Relaxed structures: NbW2CN2

In NbW2CN2, one N atom in 8 was replaced by O, Cl or As. All runs used one cell of 24 atoms, in which the atoms and the lattice relaxed.

O substituting for N in NbW2CN2 (P-6m2), 1 in 8, relaxed in PBEsol (VASP):
{"group": "P3m1", "cell": {"a": 5.793, "c": 8.558}, "sites": [["C", "1a", 0, 0, 0.5016], ["C", "3d", 0.0011, 0.5006, 0.4987], ["N", "1a", 0, 0, 0.1711], ["N", "3d", 0.0005, 0.5003, 0.8276], ["N", "3d", 0.0011, 0.5006, 0.1722], ["Nb", "1c", "2/3", "1/3", 0.9998], ["Nb", "3d", 0.1682, 0.3363, 0.0018], ["O", "1a", 0, 0, 0.8353], ["W", "1c", "2/3", "1/3", 0.3352], ["W", "1c", "2/3", "1/3", 0.6641], ["W", "3d", 0.1666, 0.3333, 0.3357], ["W", "3d", 0.1696, 0.3391, 0.6617]]}

Cl substituting for N in NbW2CN2 (P-6m2), 1 in 8, relaxed in PBEsol (VASP):
{"group": "P3m1", "cell": {"a": 5.845, "c": 8.666}, "sites": [["C", "1a", 0, 0, 0.4986], ["C", "3d", 0.5015, 0.003, 0.4956], ["Cl", "1a", 0, 0, 0.8321], ["N", "1a", 0, 0, 0.1757], ["N", "3d", 0.0019, 0.501, 0.8271], ["N", "3d", 0.5007, 0.0013, 0.1755], ["Nb", "1c", "2/3", "1/3", 0.0003], ["Nb", "3d", 0.173, 0.3459, 0.0077], ["W", "1c", "2/3", "1/3", 0.3348], ["W", "1c", "2/3", "1/3", 0.6631], ["W", "3d", 0.1662, 0.3325, 0.3363], ["W", "3d", 0.1748, 0.3496, 0.6563]]}

As substituting for N in NbW2CN2 (P-6m2), 1 in 8, relaxed in PBEsol (VASP):
{"group": "P3m1", "cell": {"a": 5.891, "c": 8.669}, "sites": [["As", "1a", 0, 0, 0.8296], ["C", "1a", 0, 0, 0.497], ["C", "3d", 0.5027, 0.0054, 0.4948], ["N", "1a", 0, 0, 0.1775], ["N", "3d", 0.0043, 0.5022, 0.8272], ["N", "3d", 0.5019, 0.0038, 0.1757], ["Nb", "1c", "2/3", "1/3", 0.9994], ["Nb", "3d", 0.1756, 0.3512, 0.0101], ["W", "1c", "2/3", "1/3", 0.335], ["W", "1c", "2/3", "1/3", 0.6635], ["W", "3d", 0.1655, 0.3311, 0.3364], ["W", "3d", 0.1777, 0.3554, 0.655]]}
